Relaxed structures: TiOTe

In TiOTe, one Ti atom in 9 was replaced by Fe, Sb or Bi. All runs used one cell of 27 atoms, in which the atoms and the lattice relaxed.

TiOTe (P3m1), relaxed in PBEsol (VASP):
{"group": "P3m1", "cell": {"a": 3.295, "c": 5.94}, "sites": [["O", "1c", "2/3", "1/3", 0.8173], ["Te", "1a", 0, 0, 0.2615], ["Ti", "1b", "1/3", "2/3", 0.9212]]}

Fe substituting for Ti in TiOTe (P3m1), 1 in 9, spin-polarized, relaxed in PBEsol (VASP):
{"group": "R3m", "cell": {"a": 9.844, "c": 18.067}, "sites": [["Fe", "3a", 0, 0, 0.9063], ["O", "9b", 0.2103, 0.4207, 0.6198], ["O", "9b", 0.2186, 0.1093, 0.2816], ["O", "9b", 0.222, 0.444, 0.2822], ["Te", "9b", 0.109, 0.5545, 0.4701], ["Te", "9b", 0.1104, 0.2209, 0.4697], ["Te", "9b", 0.1108, 0.2216, 0.1331], ["Ti", "3a", 0, 0, 0.2459], ["Ti", "3a", 0, 0, 0.5834], ["Ti", "18c", 0.004, 0.337, 0.5825]]}

Sb substituting for Ti in TiOTe (P3m1), 1 in 9, relaxed in PBEsol (VASP):
{"group": "R3m", "cell": {"a": 10.049, "c": 17.531}, "sites": [["O", "9b", 0.1887, 0.3774, 0.6229], ["O", "9b", 0.2138, 0.1069, 0.2803], ["O", "9b", 0.2215, 0.1108, 0.6138], ["Sb", "3a", 0, 0, 0.9297], ["Te", "9b", 0.1056, 0.5528, 0.4724], ["Te", "9b", 0.1104, 0.2208, 0.128], ["Te", "9b", 0.1109, 0.2218, 0.4656], ["Ti", "3a", 0, 0, 0.2448], ["Ti", "3a", 0, 0, 0.5794], ["Ti", "18c", 0.0056, 0.3335, 0.2495]]}

Bi substituting for Ti in TiOTe (P3m1), 1 in 9, relaxed in PBEsol (VASP):
{"group": "R3m", "cell": {"a": 10.054, "c": 17.495}, "sites": [["Bi", "3a", 0, 0, 0.9398], ["O", "9b", 0.1879, 0.3757, 0.6237], ["O", "9b", 0.2134, 0.1067, 0.2797], ["O", "9b", 0.2221, 0.111, 0.6132], ["Te", "9b", 0.107, 0.5535, 0.4722], ["Te", "9b", 0.1105, 0.221, 0.1272], ["Te", "9b", 0.1108, 0.2217, 0.4651], ["Ti", "3a", 0, 0, 0.244], ["Ti", "3a", 0, 0, 0.5791], ["Ti", "18c", 0.0001, 0.3385, 0.9157]]}
